Relaxed structures: Ge4SSe2Te

In Ge4SSe2Te, every Ge atom was replaced by Sn or Pb. Each began in the structure of Ge4SSe2Te, and the atoms and the lattice relaxed within its symmetry.

Ge4SSe2Te (Pm), relaxed in rev-vdW-DF2 (VASP):
{"group": "Pm", "cell": {"a": 4.469, "b": 3.914, "c": 11.035, "beta": 90.34}, "sites": [["Ge", "1a", 0.599, 0, 0.371], ["Ge", "1a", 0.9313, 0, 0.8739], ["Ge", "1b", 0.1371, 0.5, 0.1268], ["Ge", "1b", 0.3694, 0.5, 0.6126], ["S", "1a", 0.4874, 0, 0.1558], ["Se", "1a", 0.9894, 0, 0.6427], ["Se", "1b", 0.9862, 0.5, 0.3544], ["Te", "1b", 0.5002, 0.5, 0.8628]]}

Sn4SSe2Te (Pm), relaxed in rev-vdW-DF2 (VASP):
{"group": "Pm", "cell": {"a": 4.571, "b": 4.213, "c": 11.669, "beta": 90.38}, "sites": [["S", "1a", 0.5063, 0, 0.1523], ["Se", "1a", 0.9683, 0, 0.6439], ["Se", "1b", 0.0067, 0.5, 0.3573], ["Sn", "1a", 0.5962, 0, 0.3742], ["Sn", "1a", 0.9386, 0, 0.8815], ["Sn", "1b", 0.1346, 0.5, 0.1229], ["Sn", "1b", 0.3671, 0.5, 0.6065], ["Te", "1b", 0.4822, 0.5, 0.8612]]}

Pb4SSe2Te (Pm), relaxed in rev-vdW-DF2 (VASP):
{"group": "Pm", "cell": {"a": 4.431, "b": 4.391, "c": 12.49, "beta": 90.24}, "sites": [["Pb", "1a", 0.7418, 0, 0.8697], ["Pb", "1a", 0.756, 0, 0.3647], ["Pb", "1b", 0.2634, 0.5, 0.6172], ["Pb", "1b", 0.2975, 0.5, 0.1323], ["S", "1a", 0.7293, 0, 0.1332], ["Se", "1a", 0.7394, 0, 0.6269], ["Se", "1b", 0.2361, 0.5, 0.3766], ["Te", "1b", 0.2365, 0.5, 0.8794]]}

Sn4SSe2Te (Pm), held on the lattice of Ge4SSe2Te, relaxed in rev-vdW-DF2 (VASP):
{"group": "Pm", "cell": {"a": 4.456, "b": 3.92, "c": 11.114, "beta": 90.5}, "sites": [["S", "1a", 0.5145, 0, 0.1467], ["Se", "1a", 0.9619, 0, 0.6417], ["Se", "1b", 0.0115, 0.5, 0.3606], ["Sn", "1a", 0.5759, 0, 0.3781], ["Sn", "1a", 0.9554, 0, 0.8897], ["Sn", "1b", 0.1117, 0.5, 0.1187], ["Sn", "1b", 0.3869, 0.5, 0.6013], ["Te", "1b", 0.4823, 0.5, 0.8632]]}
